Relaxed structures from a DFT study of Cu on Li's site in LiTaO3 (R3c)

They can include metastable forms and reference structures, such as a clean host or a free molecule. Learned potentials proposed many of the starting structures, and made any amorphous part.

A periodic cell (CuLi37O114Ta38, charge +4), relaxed in r2SCAN:
190
Lattice="7.706 10.3812 4.6005 12.8434 -1.483 -4.6005 -5.1374 11.8642 -4.6005" pbc="T T T"
Cu 7.707 10.381 -8.917
O 8.327 9.056 -7.689
O 6.251 10.506 -7.692
O 8.544 11.58 -7.691
Li 5.118 8.856 -6.907
Li 10.321 8.9 -6.906
Li 7.68 13.384 -6.905
Ta 10.303 5.947 -6.19
Ta 2.572 10.348 -6.19
Ta 10.248 14.843 -6.189
Ta 7.708 10.379 -6.068
O 4.501 7.468 -5.254
O 9.62 7.496 -5.278
O 6.729 9.022 -5.26
O 11.834 9.06 -5.252
O 4.255 10.167 -5.28
O 9.374 10.211 -5.262
O 1.947 11.907 -5.25
O 7.023 11.908 -5.263
O 9.249 13.479 -5.276
O 6.788 14.614 -5.253
O 12.206 2.971 -5.232
O 9.266 4.628 -5.248
O 6.787 5.714 -5.248
O 11.923 5.721 -5.232
O 1.565 9.059 -5.232
O -0.959 10.19 -5.232
O 12.209 11.917 -5.249
O 4.127 13.51 -5.247
O 11.91 14.606 -5.25
O 9.635 16.362 -5.233
O 11.876 17.98 -5.231
Li 10.289 3.02 -4.609
Li 2.566 7.408 -4.584
Li 7.717 7.385 -4.566
Li 12.852 7.413 -4.584
Li 0.043 11.824 -4.609
Li 5.11 11.869 -4.565
Li 10.296 11.885 -4.565
Li 7.704 16.318 -4.583
Li 12.791 16.295 -4.608
Ta 10.181 0.102 -3.99
Ta -2.431 13.375 -3.989
Ta 15.371 17.662 -3.989
Ta 12.847 4.441 -3.887
Ta 7.737 4.451 -3.914
Ta -0.007 8.898 -3.887
Ta 5.108 8.887 -3.881
Ta 10.299 8.875 -3.881
Ta 2.557 13.318 -3.913
Ta 7.714 13.376 -3.881
Ta 12.826 13.371 -3.914
Ta 10.28 17.801 -3.888
O 10.936 1.514 -2.956
O 8.715 3.112 -2.957
O 11.191 4.226 -2.952
O 6.142 7.579 -2.951
O 8.632 8.687 -2.958
O 0.635 10.441 -2.953
O 5.778 10.427 -2.959
O 10.915 10.425 -2.952
O -1.587 12.016 -2.955
O 8.711 12.028 -2.958
O 0.908 13.141 -2.958
O 6.063 13.136 -2.952
O 13.496 14.888 -2.958
O 11.295 16.475 -2.953
O 13.771 17.611 -2.955
O 10.927 19.341 -2.95
O 8.673 -0.21 -2.937
O 5.774 1.531 -2.942
O 3.573 3.136 -2.945
O 13.856 3.111 -2.949
O 6.06 4.247 -2.938
O 3.211 5.989 -2.943
O 8.352 5.974 -2.945
O 13.484 5.965 -2.932
O 0.994 7.585 -2.931
O 11.282 7.561 -2.939
O -1.663 8.69 -2.949
O 3.478 8.695 -2.94
O 13.758 8.683 -2.942
O 16.048 10.424 -2.946
O 3.568 12.024 -2.944
O 13.842 12.021 -2.938
O 11.2 13.142 -2.945
O 16.337 13.132 -2.941
O -1.95 14.838 -2.936
O 3.218 14.874 -2.94
O 8.36 14.886 -2.94
O 1.009 16.479 -2.941
O 6.151 16.47 -2.942
O 16.396 16.513 -2.936
O 3.498 17.584 -2.945
O 8.642 17.592 -2.931
Li 7.696 1.483 -2.269
Li -0.004 5.947 -2.294
Li 10.277 5.924 -2.294
Li 15.4 5.917 -2.294
Li 5.139 5.957 -2.286
Li 2.562 10.38 -2.293
Li 7.707 10.379 -2.293
Li 12.82 10.367 -2.286
Li 0.009 14.836 -2.268
Li 5.16 14.813 -2.286
Li 10.279 14.833 -2.294
Li 15.415 14.818 -2.269
Li 7.723 19.274 -2.294
Ta 0.063 3.009 -1.664
Ta 17.913 7.445 -1.664
Ta 15.347 11.866 -1.65
Ta 5.145 20.686 -1.664
Ta 5.174 3.02 -1.65
Ta 10.276 2.951 -1.604
Ta 2.56 7.402 -1.587
Ta 7.708 7.418 -1.605
Ta 12.86 7.41 -1.587
Ta -0.01 11.869 -1.603
Ta 5.142 11.859 -1.605
Ta 10.271 11.861 -1.605
Ta 2.6 16.254 -1.649
Ta 7.702 16.327 -1.587
Ta 12.856 16.319 -1.604
O 4.123 1.585 -0.686
O 1.67 2.747 -0.662
O 7.065 8.948 -0.656
O 17.336 8.969 -0.663
O 9.27 10.541 -0.655
O 6.788 11.653 -0.656
O 17.116 11.674 -0.687
O 1.883 17.882 -0.686
O 4.116 19.426 -0.66
O 1.722 0.012 -0.605
O 6.77 2.75 -0.643
O 4.491 4.481 -0.624
O 9.629 4.487 -0.642
O 1.549 6.085 -0.646
O 6.69 6.103 -0.642
O 11.843 6.09 -0.636
O 4.207 7.208 -0.624
O 9.352 7.197 -0.641
O 14.507 7.195 -0.648
O 1.925 8.945 -0.638
O 12.206 8.935 -0.623
O 19.677 10.384 -0.606
O 4.129 10.547 -0.64
O 14.425 10.546 -0.623
O 11.92 11.638 -0.643
O 1.643 11.663 -0.642
O 4.513 13.401 -0.643
O 9.642 13.397 -0.641
O 14.784 13.384 -0.643
O 1.568 15.007 -0.642
O 6.71 14.998 -0.622
O 11.851 14.991 -0.641
O 4.206 16.116 -0.624
O 9.355 16.107 -0.637
O 7.066 17.862 -0.648
O 1.72 20.746 -0.606
Li 2.563 4.476 0.013
Li 7.691 4.454 -0.013
Li 5.145 8.908 -0.035
Li 10.262 8.896 -0.035
Li 15.391 8.877 0.013
Li 7.715 13.334 -0.035
Li 12.847 13.328 -0.014
Li 2.584 13.356 -0.014
Li 5.167 17.785 0.014
Ta 5.138 5.935 0.707
Ta 10.272 5.892 0.67
Ta 2.538 10.401 0.669
Ta 7.707 10.38 0.68
Ta 12.839 10.378 0.708
Ta 5.142 14.825 0.708
Ta 10.31 14.846 0.669
O 8.712 9.049 1.63
O 6.052 10.175 1.63
O 8.357 11.917 1.63
O 3.489 5.701 1.666
O 5.796 7.468 1.692
O 10.916 7.455 1.67
O 3.568 9.064 1.67
O 13.868 9.068 1.666
O 11.184 10.183 1.694
O 6.139 13.491 1.694
O 8.635 14.623 1.669
O 5.763 16.372 1.666
Li 7.735 7.401 2.168
Li 5.113 11.843 2.173
Li 10.271 11.894 2.171

A periodic cell (CuLi15O48Ta16, charge +4), relaxed in r2SCAN:
80
Lattice="5.1374 -8.8982 0 -5.1374 -8.8982 0 -5.1374 -2.9661 -9.201" pbc="T T T"
Li -2.575 -16.293 -9.117
Li -7.648 -16.23 -9.133
Cu -0.031 -11.884 -8.862
Ta -7.584 -10.376 -8.571
Ta -5.125 -14.867 -8.475
Ta -2.742 -10.263 -8.483
Ta -5.155 -6.045 -8.527
O -4.367 -19.631 -7.621
O -4.363 -10.485 -7.593
O -4.67 -4.262 -7.581
O -4.119 -16.15 -7.47
O -6.771 -15.056 -7.522
O -1.636 -15.12 -7.533
O -4.528 -13.285 -7.547
O -1.914 -8.874 -7.458
O -4.113 -7.179 -7.464
O -6.764 -11.757 -7.449
O -7.113 -8.927 -7.444
Li -5.153 -17.806 -6.976
Li -2.695 -13.593 -6.976
Li -2.615 -4.528 -6.963
O -2.13 -11.755 -6.862
Li -5.136 -8.841 -6.733
Ta -5.219 -11.862 -6.291
Ta -2.553 -16.349 -6.141
Ta -2.498 -7.404 -6.136
Ta 0.037 -11.882 -5.967
O -3.102 -11.858 -5.7
O -3.543 -17.645 -5.157
O -3.149 -14.715 -5.246
O -5.67 -10.353 -5.205
O -3.542 -8.666 -5.173
O -6.042 -7.651 -5.193
O -0.873 -7.592 -5.152
O -3.114 -5.802 -5.225
O -0.824 -13.291 -5.051
O -6.006 -13.117 -5.104
O -0.591 -10.324 -5.145
O -3.441 -3.118 -5.132
Li -5.056 -14.788 -4.698
Li -4.981 -6.058 -4.589
Li -7.607 -10.328 -4.53
Li -2.52 -10.284 -4.513
Ta -2.418 -13.486 -3.818
Ta -5.108 -8.925 -3.848
Ta 0.034 -8.867 -3.847
Ta -2.513 -4.446 -3.828
O -1.926 -11.859 -2.953
O -1.62 -18.038 -2.911
O -4.162 -13.557 -2.949
O -4.072 -10.253 -2.943
O -1.604 -9.118 -2.901
O -4.478 -7.378 -2.873
O -1.533 -5.794 -2.875
O -1.574 -14.767 -2.785
O 0.994 -13.607 -2.827
O 1.032 -10.188 -2.819
O 0.713 -7.366 -2.837
O -1.873 -2.922 -2.831
Li -5.063 -11.861 -2.417
Li -2.555 -7.468 -2.377
Li 2.605 -7.53 -2.27
Li 0.011 -11.872 -2.23
Ta 0.038 -5.902 -1.674
Ta -2.538 -10.422 -1.592
Ta 2.559 -10.385 -1.574
Ta 0.077 -14.871 -1.532
O -0.886 -10.664 -0.654
O -0.638 -4.364 -0.651
O -0.613 -13.366 -0.585
O -3.572 -11.679 -0.579
O 1.627 -11.7 -0.561
O -3.129 -8.864 -0.619
O -0.938 -7.232 -0.575
O 1.684 -6.071 -0.568
O 2.002 -8.82 -0.547
O -3.447 -6.15 -0.548
O -0.867 -1.478 -0.499
O -0.884 -16.312 -0.43
Li 0.06 -8.986 -0.139

A periodic cell (CuLi37O114Ta38, charge +3, atomic moments summing to 0.9 μB), relaxed in r2SCAN:
190
Lattice="7.706 10.3812 4.6005 12.8434 -1.483 -4.6005 -5.1374 11.8642 -4.6005" pbc="T T T"
Cu 7.718 10.391 -8.933
O 8.339 9.052 -7.681
O 6.278 10.518 -7.707
O 8.607 11.643 -7.593
Li 5.139 8.871 -6.907
Li 10.307 8.903 -6.911
Li 7.699 13.372 -6.895
Ta 10.297 5.949 -6.183
Ta 2.576 10.355 -6.187
Ta 10.255 14.848 -6.182
Ta 7.73 10.398 -6.087
O 9.623 7.497 -5.266
O 6.727 9.042 -5.27
O 4.253 10.173 -5.271
O 9.26 13.492 -5.259
O 12.206 2.983 -5.229
O 9.267 4.629 -5.241
O 6.787 5.717 -5.238
O 11.924 5.724 -5.227
O 4.502 7.469 -5.247
O 1.567 9.063 -5.23
O 11.839 9.06 -5.243
O -0.956 10.196 -5.224
O 9.379 10.208 -5.243
O 1.946 11.909 -5.246
O 7.029 11.911 -5.25
O 12.209 11.918 -5.241
O 4.131 13.51 -5.243
O 6.791 14.618 -5.245
O 11.916 14.616 -5.238
O 9.631 16.364 -5.226
O 11.86 17.969 -5.231
Li 10.287 3.02 -4.599
Li 2.57 7.411 -4.579
Li 7.715 7.397 -4.569
Li 12.855 7.414 -4.578
Li 0.029 11.841 -4.597
Li 5.118 11.871 -4.561
Li 10.298 11.885 -4.558
Li 7.703 16.321 -4.575
Li 12.801 16.3 -4.595
Ta 10.201 0.094 -3.985
Ta 15.369 17.685 -3.978
Ta 12.851 4.445 -3.884
Ta 7.727 4.451 -3.9
Ta -0.004 8.902 -3.883
Ta 5.121 8.895 -3.885
Ta 10.299 8.879 -3.875
Ta 2.562 13.324 -3.905
Ta -2.462 13.387 -3.937
Ta 7.715 13.373 -3.877
Ta 12.831 13.37 -3.906
Ta 10.281 17.801 -3.881
O 6.149 7.582 -2.952
O 5.784 10.431 -2.953
O -1.574 12.022 -2.95
O 8.684 -0.214 -2.933
O 5.779 1.529 -2.934
O 10.94 1.517 -2.95
O 3.574 3.133 -2.942
O 8.719 3.115 -2.95
O 13.861 3.116 -2.943
O 6.06 4.238 -2.93
O 11.196 4.23 -2.945
O 3.213 5.988 -2.941
O 8.354 5.975 -2.938
O 13.489 5.969 -2.925
O 0.997 7.586 -2.93
O 11.284 7.562 -2.932
O -1.656 8.695 -2.941
O 3.487 8.697 -2.939
O 8.635 8.689 -2.949
O 13.762 8.685 -2.934
O 0.641 10.441 -2.946
O 10.921 10.426 -2.941
O 16.053 10.427 -2.94
O 3.573 12.025 -2.939
O 8.714 12.029 -2.949
O 13.846 12.023 -2.931
O 0.916 13.142 -2.948
O 6.065 13.141 -2.943
O 11.202 13.142 -2.939
O 16.338 13.138 -2.935
O -1.918 14.86 -2.927
O 3.22 14.877 -2.936
O 8.358 14.888 -2.933
O 13.499 14.887 -2.948
O 1.01 16.475 -2.939
O 6.149 16.475 -2.934
O 11.291 16.473 -2.943
O 16.402 16.52 -2.926
O 3.495 17.588 -2.938
O 8.639 17.596 -2.926
O 13.768 17.605 -2.949
O 10.934 19.338 -2.943
Li 7.702 1.483 -2.267
Li -0.003 5.946 -2.287
Li 5.142 5.95 -2.283
Li 10.279 5.925 -2.284
Li 15.41 5.927 -2.286
Li 2.567 10.382 -2.282
Li 7.71 10.38 -2.283
Li 12.827 10.37 -2.278
Li 0.018 14.836 -2.263
Li 5.158 14.819 -2.277
Li 10.279 14.833 -2.284
Li 15.419 14.826 -2.264
Li 7.719 19.279 -2.286
Ta 0.056 3.003 -1.642
Ta 5.158 2.998 -1.627
Ta 10.28 2.953 -1.598
Ta 2.566 7.408 -1.587
Ta 7.708 7.42 -1.598
Ta 12.86 7.413 -1.58
Ta 17.945 7.426 -1.633
Ta -0.001 11.868 -1.592
Ta 5.144 11.861 -1.598
Ta 10.273 11.861 -1.596
Ta 15.357 11.866 -1.639
Ta 2.596 16.264 -1.635
Ta 7.704 16.329 -1.581
Ta 12.854 16.318 -1.595
Ta 5.139 20.701 -1.643
O 4.107 1.595 -0.676
O 17.343 8.963 -0.656
O 17.116 11.673 -0.679
O 1.894 17.867 -0.669
O 4.124 19.423 -0.655
O 1.721 0.017 -0.591
O 6.77 2.749 -0.636
O 1.668 2.757 -0.648
O 4.489 4.48 -0.624
O 9.633 4.49 -0.635
O 1.554 6.09 -0.642
O 6.693 6.1 -0.642
O 11.844 6.095 -0.626
O 4.211 7.205 -0.629
O 9.354 7.201 -0.636
O 14.505 7.201 -0.637
O 1.928 8.947 -0.636
O 7.066 8.949 -0.648
O 12.205 8.939 -0.617
O 19.674 10.413 -0.611
O 4.133 10.548 -0.635
O 9.273 10.541 -0.646
O 14.426 10.548 -0.618
O 11.924 11.643 -0.635
O 1.647 11.662 -0.636
O 6.79 11.656 -0.647
O 4.512 13.401 -0.637
O 9.641 13.399 -0.638
O 14.785 13.386 -0.637
O 1.57 15.002 -0.638
O 6.711 15.002 -0.617
O 11.851 14.99 -0.636
O 4.209 16.115 -0.622
O 9.356 16.109 -0.632
O 7.066 17.865 -0.642
O 1.682 20.655 -0.631
Li 2.566 4.479 0.019
Li 7.692 4.451 -0.005
Li 5.144 8.903 -0.012
Li 10.262 8.898 -0.018
Li 15.403 8.881 0.015
Li 7.715 13.338 -0.016
Li 12.85 13.333 0.002
Li 2.584 13.351 -0.004
Li 5.162 17.79 0.022
Ta 5.14 5.931 0.71
Ta 10.269 5.902 0.683
Ta 2.554 10.389 0.69
Ta 7.706 10.383 0.693
Ta 12.838 10.38 0.716
Ta 5.143 14.827 0.715
Ta 10.304 14.843 0.681
O 8.712 9.053 1.642
O 6.056 10.173 1.642
O 8.36 11.92 1.639
O 3.49 5.71 1.669
O 5.788 7.462 1.68
O 10.911 7.463 1.679
O 3.573 9.063 1.669
O 13.871 9.069 1.668
O 11.188 10.188 1.702
O 6.14 13.497 1.696
O 8.638 14.623 1.674
O 5.765 16.375 1.67
Li 7.717 7.412 2.221
Li 5.123 11.84 2.206
Li 10.271 11.896 2.22

A periodic cell (CuLi15O48Ta16, charge +4), relaxed in HSE06:
80
Lattice="5.1374 -8.8982 0 -5.1374 -8.8982 0 -5.1374 -2.9661 -9.201" pbc="T T T"
Li -2.66 -16.299 -9.167
Li -7.646 -16.247 -9.163
Li -5.099 -11.953 -9.171
Cu 0.004 -11.866 -8.835
Ta -5.139 -14.829 -8.458
Ta -7.557 -10.371 -8.534
Ta -2.652 -10.262 -8.528
Ta -5.202 -6.069 -8.537
O -4.3 -19.595 -7.631
O -1.429 -11.726 -7.627
O -4.538 -4.271 -7.632
O -4.121 -16.131 -7.503
O -6.774 -15.054 -7.504
O -1.645 -15.062 -7.502
O -4.515 -13.29 -7.511
O -6.682 -11.687 -7.496
O -4.141 -10.61 -7.479
O -7.121 -8.901 -7.484
O -1.944 -8.833 -7.509
O -4.148 -7.179 -7.483
Li -5.171 -17.737 -6.933
Li -2.602 -13.408 -6.933
Li -7.637 -13.347 -6.931
Li -5.135 -8.899 -6.739
Ta -2.597 -16.332 -6.144
Ta -5.107 -11.885 -6.139
Ta -2.57 -7.382 -6.142
Ta -0.001 -11.869 -5.987
O -3.631 -17.641 -5.211
O -3.198 -14.797 -5.172
O -6.132 -13.164 -5.165
O -0.959 -13.227 -5.167
O -3.457 -12.118 -5.204
O -5.727 -10.337 -5.222
O -0.693 -10.349 -5.174
O -3.591 -8.688 -5.219
O -6.092 -7.659 -5.216
O -0.947 -7.625 -5.165
O -3.186 -5.827 -5.213
O -3.478 -3.118 -5.168
Li -5.139 -14.832 -4.683
Li -2.659 -10.371 -4.589
Li -7.647 -10.312 -4.594
Li -5.1 -6.017 -4.589
Ta -2.565 -13.406 -3.854
Ta -5.14 -8.899 -3.87
Ta -0.049 -8.879 -3.855
Ta -2.531 -4.42 -3.85
O -1.651 -18.027 -2.938
O -4.211 -13.565 -2.885
O 0.957 -13.561 -2.867
O -1.946 -11.841 -2.875
O -4.109 -10.209 -2.935
O 0.991 -10.185 -2.866
O 0.63 -7.363 -2.89
O -4.514 -7.348 -2.94
O -1.557 -5.759 -2.884
O -1.575 -14.678 -2.838
O -1.65 -9.094 -2.843
O -1.913 -2.916 -2.847
Li -2.554 -16.361 -2.385
Li -5.107 -11.831 -2.403
Li -2.618 -7.406 -2.392
Li 0.001 -11.866 -2.218
Ta 0.001 -5.937 -1.659
Ta 0.079 -14.801 -1.604
Ta -2.578 -10.476 -1.613
Ta 2.5 -10.33 -1.608
O -0.592 -13.336 -0.591
O -3.622 -11.708 -0.622
O 1.579 -11.64 -0.585
O -0.98 -10.608 -0.587
O 1.954 -8.798 -0.628
O -0.984 -7.288 -0.617
O -3.459 -6.181 -0.623
O 1.662 -6.11 -0.612
O -0.678 -4.402 -0.618
O -0.847 -16.315 -0.513
O -3.43 -8.897 -0.52
O -0.857 -1.476 -0.513

A periodic cell (CuLi15O48Ta16, charge +3, net moment 1 μB), relaxed in HSE06:
80
Lattice="5.1374 -8.8982 0 -5.1374 -8.8982 0 -5.1374 -2.9661 -9.201" pbc="T T T"
Li -7.658 -16.253 -9.175
Li -2.64 -16.295 -9.179
Li -5.11 -11.93 -9.188
Cu 0.016 -11.855 -8.881
Ta -2.635 -10.273 -8.553
Ta -5.137 -14.831 -8.471
Ta -7.597 -10.355 -8.507
Ta -5.197 -6.046 -8.543
O -1.403 -11.718 -7.677
O -4.236 -19.53 -7.559
O -4.529 -4.287 -7.639
O -4.121 -16.133 -7.516
O -6.774 -15.054 -7.521
O -1.645 -15.058 -7.515
O -4.505 -13.294 -7.525
O -6.675 -11.681 -7.519
O -4.134 -10.617 -7.499
O -7.088 -8.876 -7.497
O -1.939 -8.838 -7.528
O -4.142 -7.187 -7.5
Li -7.662 -13.348 -6.951
Li -5.155 -17.758 -6.921
Li -2.578 -13.388 -6.942
Li -5.123 -8.896 -6.775
Ta -2.594 -16.324 -6.153
Ta -5.112 -11.886 -6.159
Ta -2.56 -7.39 -6.16
Ta 0.018 -11.859 -6.038
O -3.615 -17.633 -5.217
O -3.198 -14.788 -5.192
O -6.13 -13.169 -5.193
O -0.973 -13.202 -5.199
O -3.463 -12.105 -5.219
O -5.732 -10.334 -5.239
O -0.683 -10.344 -5.194
O -3.586 -8.697 -5.231
O -6.087 -7.646 -5.221
O -0.943 -7.63 -5.186
O -3.189 -5.839 -5.234
O -3.475 -3.133 -5.184
Li -5.138 -14.836 -4.665
Li -2.64 -10.37 -4.592
Li -7.656 -10.327 -4.582
Li -5.109 -5.99 -4.593
Ta -2.574 -13.391 -3.868
Ta -5.14 -8.897 -3.881
Ta -0.034 -8.892 -3.858
Ta -2.537 -4.432 -3.872
O -1.648 -18.03 -2.947
O -1.567 -14.667 -2.872
O -4.211 -13.569 -2.903
O 0.955 -13.566 -2.894
O -1.951 -11.83 -2.889
O -4.116 -10.208 -2.94
O 0.994 -10.192 -2.895
O -1.652 -9.095 -2.858
O -4.509 -7.351 -2.947
O 0.632 -7.367 -2.902
O -1.554 -5.766 -2.906
O -1.924 -2.923 -2.885
Li -2.55 -16.357 -2.376
Li -5.125 -11.834 -2.363
Li -2.609 -7.405 -2.367
Li 0.006 -11.866 -2.242
Ta -0.012 -5.948 -1.657
Ta 0.062 -14.81 -1.604
Ta -2.583 -10.458 -1.612
Ta 2.539 -10.354 -1.596
O -0.871 -16.27 -0.558
O -0.603 -13.325 -0.613
O -3.611 -11.71 -0.635
O 1.561 -11.658 -0.61
O -0.981 -10.598 -0.595
O 1.953 -8.812 -0.644
O -1.007 -7.28 -0.632
O -3.466 -6.166 -0.627
O 1.661 -6.119 -0.629
O -0.664 -4.412 -0.625
O -0.906 -1.59 -0.576
O -3.43 -8.89 -0.535

A periodic cell (CuLi15O48Ta16, charge +2, net moment 2 μB), relaxed in HSE06:
80
Lattice="5.1374 -8.8982 0 -5.1374 -8.8982 0 -5.1374 -2.9661 -9.201" pbc="T T T"
Li -7.667 -16.279 -9.18
Li -2.614 -16.3 -9.181
Li -5.118 -11.913 -9.185
Cu 0.005 -11.865 -8.922
Ta -5.138 -14.831 -8.475
Ta -7.62 -10.364 -8.513
Ta -2.624 -10.318 -8.511
Ta -5.164 -6.016 -8.514
O -4.249 -19.55 -7.599
O -1.491 -11.702 -7.596
O -4.527 -4.336 -7.601
O -4.125 -16.134 -7.518
O -6.774 -15.051 -7.523
O -1.639 -15.056 -7.524
O -4.509 -13.295 -7.526
O -6.689 -11.685 -7.519
O -4.174 -10.6 -7.504
O -7.092 -8.874 -7.507
O -1.941 -8.842 -7.527
O -4.14 -7.214 -7.503
Li -5.144 -17.782 -6.921
Li -2.575 -13.364 -6.925
Li -7.69 -13.348 -6.927
Li -5.135 -8.899 -6.793
Ta -2.585 -16.317 -6.163
Ta -5.125 -11.883 -6.163
Ta -2.558 -7.4 -6.163
Ta 0.002 -11.867 -6.075
O -3.598 -17.631 -5.223
O -3.197 -14.788 -5.203
O -6.136 -13.171 -5.197
O -0.982 -13.2 -5.203
O -3.48 -12.097 -5.22
O -5.744 -10.336 -5.233
O -0.659 -10.34 -5.208
O -3.578 -8.706 -5.227
O -6.079 -7.643 -5.226
O -0.934 -7.627 -5.196
O -3.188 -5.858 -5.228
O -3.488 -3.149 -5.202
Li -5.135 -14.83 -4.63
Li -2.615 -10.374 -4.582
Li -7.671 -10.344 -4.583
Li -5.116 -5.977 -4.582
Ta -2.569 -13.37 -3.87
Ta -5.138 -8.899 -3.88
Ta -0.017 -8.89 -3.87
Ta -2.552 -4.439 -3.87
O -1.643 -18.02 -2.94
O -1.567 -14.661 -2.886
O -4.208 -13.565 -2.907
O 0.946 -13.564 -2.904
O -1.944 -11.827 -2.908
O -4.119 -10.206 -2.936
O 1.002 -10.194 -2.901
O -1.637 -9.105 -2.888
O -4.509 -7.358 -2.942
O 0.633 -7.366 -2.908
O -1.558 -5.758 -2.904
O -1.927 -2.92 -2.892
Li -2.549 -16.34 -2.326
Li 0.002 -11.867 -2.255
Li -5.122 -11.837 -2.33
Li -2.598 -7.414 -2.334
Ta 0.038 -14.822 -1.597
Ta -2.575 -10.423 -1.599
Ta 2.543 -10.358 -1.599
Ta 0.003 -5.936 -1.629
O -0.913 -16.234 -0.587
O -0.607 -13.318 -0.616
O -3.593 -11.7 -0.628
O 1.574 -11.664 -0.61
O -0.956 -10.601 -0.611
O -3.326 -8.883 -0.588
O 1.947 -8.827 -0.633
O -1 -7.264 -0.627
O -3.479 -6.159 -0.628
O 1.653 -6.134 -0.624
O -0.647 -4.396 -0.629
O -0.893 -1.573 -0.585

A periodic cell (CuLi15O48Ta16, charge +1, net moment 1 μB), relaxed in HSE06:
80
Lattice="5.1374 -8.8982 0 -5.1374 -8.8982 0 -5.1374 -2.9661 -9.201" pbc="T T T"
Li -7.678 -16.311 -9.176
Li -2.588 -16.307 -9.184
Li -5.129 -11.894 -9.185
Cu 0.019 -11.871 -9.056
Ta -5.14 -14.831 -8.477
Ta -7.646 -10.373 -8.508
Ta -2.618 -10.368 -8.457
Ta -5.143 -5.987 -8.493
O -4.262 -19.567 -7.645
O -4.532 -4.384 -7.556
O -4.127 -16.136 -7.517
O -1.637 -15.053 -7.53
O -6.773 -15.045 -7.521
O -4.517 -13.292 -7.523
O -6.711 -11.689 -7.507
O -4.233 -10.579 -7.511
O -7.089 -8.864 -7.514
O -1.946 -8.841 -7.525
O -4.138 -7.23 -7.506
O -1.625 -11.671 -7.447
Li -5.139 -17.805 -6.927
Li -2.591 -13.358 -6.891
Li -2.576 -4.45 -6.892
Li -5.145 -8.894 -6.821
Ta -2.572 -16.314 -6.175
Ta -5.139 -11.875 -6.167
Ta -2.557 -7.411 -6.169
Ta -0.015 -11.877 -6.134
O -3.574 -17.628 -5.226
O -3.196 -14.783 -5.219
O -6.146 -13.17 -5.204
O -0.987 -13.197 -5.203
O -3.503 -12.091 -5.211
O -5.759 -10.335 -5.219
O -0.614 -10.329 -5.226
O -3.571 -8.713 -5.22
O -6.07 -7.637 -5.226
O -0.926 -7.621 -5.208
O -3.19 -5.873 -5.222
O -3.504 -3.165 -5.214
Li -5.138 -14.822 -4.598
Li -7.689 -10.368 -4.583
Li -2.575 -10.379 -4.595
Li -5.12 -5.961 -4.578
Ta -2.567 -13.365 -3.878
Ta -5.138 -8.903 -3.878
Ta 0.003 -8.885 -3.884
Ta -2.566 -4.445 -3.87
O -1.635 -18.009 -2.924
O -1.571 -14.661 -2.896
O -4.204 -13.559 -2.912
O 0.934 -13.564 -2.911
O -1.921 -11.828 -2.934
O -4.118 -10.207 -2.926
O 1.015 -10.19 -2.904
O -1.621 -9.122 -2.931
O -4.509 -7.365 -2.928
O 0.635 -7.358 -2.914
O -1.563 -5.751 -2.907
O -1.935 -2.916 -2.902
Li -5.127 -11.85 -2.313
Li 0.007 -11.867 -2.272
Li -2.575 -7.431 -2.308
Li 2.581 -7.423 -2.271
Ta 0.015 -14.83 -1.587
Ta -2.548 -10.418 -1.606
Ta 2.548 -10.367 -1.592
Ta 0.015 -5.926 -1.601
O -3.145 -8.86 -0.654
O -0.981 -16.179 -0.602
O -0.612 -13.312 -0.615
O -3.574 -11.687 -0.619
O 1.588 -11.675 -0.604
O -0.916 -10.617 -0.632
O 1.943 -8.838 -0.615
O -0.991 -7.236 -0.611
O -3.494 -6.156 -0.625
O 1.637 -6.137 -0.61
O -0.636 -4.377 -0.638
O -0.894 -1.586 -0.606

A periodic cell (CuLi15O48Ta16), relaxed in HSE06:
80
Lattice="5.1374 -8.8982 0 -5.1374 -8.8982 0 -5.1374 -2.9661 -9.201" pbc="T T T"
Li -5.15 -11.859 -9.171
Li -7.684 -7.405 -9.172
Li -2.566 -7.43 -9.173
Ta -5.139 -14.832 -8.473
Ta -7.719 -10.373 -8.46
Ta -2.573 -10.395 -8.461
Ta -5.126 -5.929 -8.462
O -4.178 -19.462 -7.451
O -4.129 -16.134 -7.507
O -6.771 -15.049 -7.513
O -1.631 -15.042 -7.513
O -4.51 -13.299 -7.517
O -6.705 -11.685 -7.507
O -1.6 -11.679 -7.45
O -4.214 -10.593 -7.513
O -1.937 -8.856 -7.515
O -7.064 -8.843 -7.517
O -4.129 -7.248 -7.509
O -4.491 -4.436 -7.459
Li -2.571 -13.35 -6.864
Li -5.137 -8.899 -6.878
Li -0.002 -8.894 -6.859
Li -2.558 -4.452 -6.858
Ta -2.563 -16.317 -6.18
Ta -5.139 -11.865 -6.179
Ta 0.002 -11.87 -6.192
Ta -2.57 -7.423 -6.178
O -3.564 -17.612 -5.206
O -3.192 -14.78 -5.22
O -6.143 -13.175 -5.216
O -1.005 -13.166 -5.201
O -3.511 -12.077 -5.206
O -5.766 -10.333 -5.219
O -0.616 -10.334 -5.205
O -3.571 -8.729 -5.214
O -6.065 -7.628 -5.213
O -0.928 -7.631 -5.215
O -3.189 -5.896 -5.211
O -3.505 -3.187 -5.198
Li 0.003 -14.822 -4.594
Li -2.556 -10.386 -4.596
Li 2.567 -10.385 -4.592
Li 0.004 -5.934 -4.559
Ta -2.572 -13.356 -3.886
Ta -5.139 -8.9 -3.884
Ta -0.008 -8.896 -3.885
Ta -2.564 -4.448 -3.883
O -1.636 -18.012 -2.918
O -1.561 -14.648 -2.914
O -4.2 -13.562 -2.912
O 0.934 -13.559 -2.912
O -1.931 -11.817 -2.917
O -4.132 -10.207 -2.913
O 1.003 -10.206 -2.908
O -1.632 -9.116 -2.92
O -4.505 -7.368 -2.92
O 0.629 -7.368 -2.916
O -1.563 -5.751 -2.905
O -1.941 -2.92 -2.921
Li 0 -11.866 -2.285
Li -2.553 -7.422 -2.268
Li 2.562 -7.401 -2.27
Li -0.014 -2.984 -2.271
Ta 0.014 -14.805 -1.592
Ta -2.548 -10.414 -1.595
Ta 2.537 -10.388 -1.592
Ta 0.002 -5.938 -1.565
O -1.045 -16.093 -0.63
O -0.628 -13.294 -0.618
O -3.563 -11.685 -0.601
O 1.561 -11.696 -0.614
O -0.924 -10.601 -0.615
O 1.944 -8.859 -0.608
O -3.119 -8.833 -0.64
O -1 -7.229 -0.597
O 1.633 -6.151 -0.601
O -3.508 -6.143 -0.6
O -0.614 -4.403 -0.608
O -0.954 -1.755 -0.627
Cu -5.117 -8.898 -0.534
